Relaxed structures: CaCo2P2

Films of CaCo2P2 with (100) faces were cut to different thicknesses. Each has the bulk's composition, and bare surfaces. Indices refer to the conventional cell of the ordered crystal (I4/mmm). The in-plane lattice was held at the bulk's, and all atoms relaxed.

CaCo2P2 (I4/mmm), spin-polarized, relaxed in PBE (GPAW):
{"group": "I4/mmm", "cell": {"a": 3.862, "c": 9.594}, "sites": [["Ca", "2a", 0, 0, 0], ["Co", "4d", 0, 0.5, 0.25], ["P", "4e", 0, 0, 0.3686]]}

The (100) surface of CaCo2P2 (I4/mmm), 3.9 Å film, spin-polarized, relaxed in PBE (GPAW):
10
Lattice="3.862 0 0 0 9.5924 0 0 0 14.9267" pbc="T T F"
P 1.931 1.825 6.105
P 1.931 7.767 6.105
Co 0 2.336 6.713
Ca 1.931 4.796 6.697
Co 0 7.257 6.713
Ca 0 0 8.23
Co 1.931 2.461 8.214
Co 1.931 7.132 8.214
P 0 2.971 8.821
P 0 6.621 8.821

The (100) surface of CaCo2P2 (I4/mmm), 5.8 Å film, spin-polarized, relaxed in PBE (GPAW):
15
Lattice="3.862 0 0 0 9.5924 0 0 0 16.8535" pbc="T T F"
Ca 1.931 4.796 6.167
P 1.931 1.712 6.32
P 1.931 7.881 6.32
Co 0 2.442 6.7
Co 0 7.15 6.7
Ca 0 0 8.427
Co 1.931 2.6 8.427
P 0 3.668 8.427
P 0 5.924 8.427
Co 1.931 6.993 8.427
Co 0 2.442 10.153
Co 0 7.15 10.153
P 1.931 1.712 10.534
P 1.931 7.881 10.534
Ca 1.931 4.796 10.686

The (100) surface of CaCo2P2 (I4/mmm), 7.7 Å film, spin-polarized, relaxed in PBE (GPAW):
20
Lattice="3.862 0 0 0 9.5924 0 0 0 18.7802" pbc="T T F"
Ca 1.931 4.796 6.21
P 1.931 1.854 6.28
P 1.931 7.738 6.28
Co 0 2.597 6.751
Co 0 6.996 6.751
Ca 0 0 7.898
Co 1.931 2.548 8.478
Co 1.931 7.044 8.478
P 0 3.646 8.609
P 0 5.946 8.609
P 1.931 1.15 10.172
P 1.931 8.442 10.172
Co 0 2.248 10.302
Co 0 7.344 10.302
Ca 1.931 4.796 10.882
Co 1.931 2.2 12.029
Co 1.931 7.393 12.029
P 0 2.942 12.5
P 0 6.65 12.5
Ca 0 0 12.57
